Monoclinic BeZn3SeTe3 from first principles

The starting structure is that of ZnTe (P6_3mc), with 1/4 of the Te replaced by Se and 1/4 of the Zn replaced by Be in one ordered arrangement.

Method
The geometry is from HSE06 (our DFT code, 420 eV cutoff) under symmetry constraints. Single-point runs followed with PBEsol+D3(BJ)+U (VASP; U = 5 eV on Zn d). Values from r2SCAN (our DFT code) follow a separate relaxation.

Computing times, on virtual CPUs of a shared AMD EPYC server
Method | k-points | One run
HSE06 (our DFT code) | 7×4×7 | 80 s on 6 CPUs
HSE06 (VASP) | 4×2×4 | not given
r2SCAN (our DFT code) | 7×4×7 | 2.4 min on 1 CPU
PBEsol+D3(BJ)+U (VASP) | 7×4×7 | not given
GLLB-SC (GPAW) | 7×4×7 | not given
r2SCAN+D4 (VASP) | 7×4×7 | not given
HISS (our DFT code) | 4×3×4 | 66 s on 2 CPUs
One run is the wall time to compute the 8-atom cell from scratch, at fixed geometry with those k-points, plus any analysis of its bands, orbitals and charges, which differs between methods. Semilocal runs correct the energies, forces and stresses of HSE06 (VASP) for a coarse k-mesh, and a single run's time leaves them out.

Spin-orbit coupling is left out of the properties listed below, though the crystal holds Te.

Structure
data_BeZn3SeTe3
_symmetry_space_group_name_H-M 'Cm'
_symmetry_Int_Tables_number 8
_cell_length_a 15.432
_cell_length_b 4.172
_cell_length_c 7.229
_cell_angle_alpha 90
_cell_angle_beta 117.52
_cell_angle_gamma 90
loop_
_atom_site_label
_atom_site_fract_x
_atom_site_fract_y
_atom_site_fract_z
Be1 0.4904 0 0.1525
Zn1 0.2459 0 0.5946
Zn2 0.0018 0 0.6697
Zn3 0.7602 0 0.0825
Se1 0.3227 0 0.9864
Te1 0.0515 0 0.3671
Te2 0.8118 0 0.4835
Te3 0.5657 0 0.9139

Properties
Property | Method and value
Band gap (eV) | HSE06 gives 1.98, r2SCAN gives 1.56, PBEsol+D3(BJ)+U gives 1.13
Formation energy (eV/atom) | HSE06 gives −0.617, r2SCAN gives −0.579
Volume per atom (Å³) | HSE06 gives 25.80, r2SCAN gives 25.57
Harmonic-mean electron mass (m_e) | r2SCAN gives 0.190, PBEsol+D3(BJ)+U gives 0.150
Harmonic-mean hole mass (m_e) | r2SCAN gives 0.35, PBEsol+D3(BJ)+U gives 0.31

In HSE06 the gap is direct; the valence edge is mainly Te p.

Stability
At 0 K, PBEsol in our DFT code finds no imaginary vibration at the zone centre.